Relaxed structures: CeO2

Biaxial strain was applied to CeO2 in the (001) plane. Positive strain is tensile. The atoms and the rest of the lattice relaxed, so that the only stress is the imposed one.

CeO2 (Fm-3m), -1% biaxial strain in the (001) plane, relaxed in PBEsol (VASP):
{"group": "I4/mmm", "cell": {"a": 3.779, "c": 5.432}, "sites": [["Ce", "2a", 0, 0, 0], ["O", "4d", 0, 0.5, 0.25]]}

CeO2 (Fm-3m), -0.5% biaxial strain in the (001) plane, relaxed in PBEsol (VASP):
{"group": "I4/mmm", "cell": {"a": 3.798, "c": 5.415}, "sites": [["Ce", "2a", 0, 0, 0], ["O", "4d", 0, 0.5, 0.25]]}

CeO2 (Fm-3m), +0.5% biaxial strain in the (001) plane, relaxed in PBEsol (VASP):
{"group": "I4/mmm", "cell": {"a": 3.836, "c": 5.381}, "sites": [["Ce", "2a", 0, 0, 0], ["O", "4d", 0, 0.5, 0.25]]}

CeO2 (Fm-3m), +1% biaxial strain in the (001) plane, relaxed in PBEsol (VASP):
{"group": "I4/mmm", "cell": {"a": 3.855, "c": 5.365}, "sites": [["Ce", "2a", 0, 0, 0], ["O", "4d", 0, 0.5, 0.25]]}

CeO2 (Fm-3m), +1% biaxial strain in the (001) plane, other dimensions held, relaxed in PBEsol (VASP):
{"group": "I4/mmm", "cell": {"a": 3.855, "c": 5.398}, "sites": [["Ce", "2a", 0, 0, 0], ["O", "4d", 0, 0.5, 0.25]]}
